Crystal record: Ba2ZnAuSn2 (P-6m2)

This crystal was modelled from Ba2MgAuSn2 (P-6m2) by replacing Mg by Zn.

How was it computed?
r2SCAN: meta-GGA DFT (our DFT code), gave the structure
PBEsol: plane-wave DFT (our DFT code), relaxed for itself

Computing times, on virtual CPUs of a shared AMD EPYC server
Method | k-points | One run
r2SCAN (our DFT code) | 9×9×4 | 1.9 min on 1 CPU
PBEsol (our DFT code) | 9×9×4 | 70 s on 1 CPU
TPSS (VASP) | 9×9×4 | not given
TM (VASP) | 9×9×4 | not given
HSE06 (our DFT code) | 7×7×3 | 66 s on 4 CPUs
One run is the wall time to compute the 6-atom cell from scratch, at fixed geometry with those k-points, plus any analysis of its bands, orbitals and charges, which differs between methods.

The plasma energy is the unscreened one, from the bands' slopes on the Fermi surface, which was sampled on a fine grid of its own, and not on the k-mesh. It is not the plasmon's energy, which is shifted by transitions between bands. Among metals that have been measured, Drude fits to optical data mostly come within 10% of such values for simple and noble metals. They are up to about 40% lower for transition metals and their compounds, and lower still for strongly correlated ones. The mean over directions is a root mean square, and can be far from the value in any one direction: here the values in the basal plane and along c differ by a factor of up to 7.4. In so anisotropic a metal, the value for the direction that conducts least is rough, and can be off twofold or more. Spin-orbit coupling can matter with Au: in tests on metals with 5d elements, it lowered the plasma energy by 5% typically and 17% at most. The resistivity is only the part that phonons cause in a perfect, ordered crystal, by the Boltzmann equation with harmonic phonons and no thermal expansion. In tests, half of 74 compounds measured 1.1 to 2 times r2SCAN's value, or 1.2 to 2.1 times PBEsol's, in part from their defects. A quarter measured more, carbides often several times as much, and a few about a third less than was computed. Spin-orbit coupling is left out, and can matter with Au: in tests with Ta, W, Re, Ir and Pt, leaving it out put the resistivity 4 to 36% low. The mean over directions is the inverse of the mean conductivity, and is near a polycrystal's value.

Where are the atoms?
The crystal is hexagonal (P-6m2). Its primitive cell in extended XYZ format, in Å:
6
Lattice="4.6936 0 0 -2.3468 4.0648 0 0 0 10.0928" pbc="T T T"
Zn 0 2.71 0
Sn 0 2.71 5.046
Sn 2.347 1.355 0
Ba 0 0 2.588
Ba 0 0 7.505
Au 2.347 1.355 5.046

What does the calculation predict?
Property | Method and value
Formation energy (eV/atom) | r2SCAN gives −0.707, PBEsol gives −0.622
Volume per atom (Å³) | r2SCAN gives 32.09, PBEsol gives 30.82
Resistivity from phonons at 300 K (mean over directions), in μΩ cm | r2SCAN gives 59.0, PBEsol gives 76.7
Drude plasma energy (mean over directions), in eV | r2SCAN gives 3.05, PBEsol gives 2.94

It has no band gap in r2SCAN. It has none in HSE06 either. With denser meshes of phonons and over the Fermi surface, r2SCAN gives a resistivity from phonons at 300 K (mean over directions) of 54.1 μΩ cm.

What is known of its stability?
At 0 K, r2SCAN finds no imaginary vibration in a supercell of 108 atoms.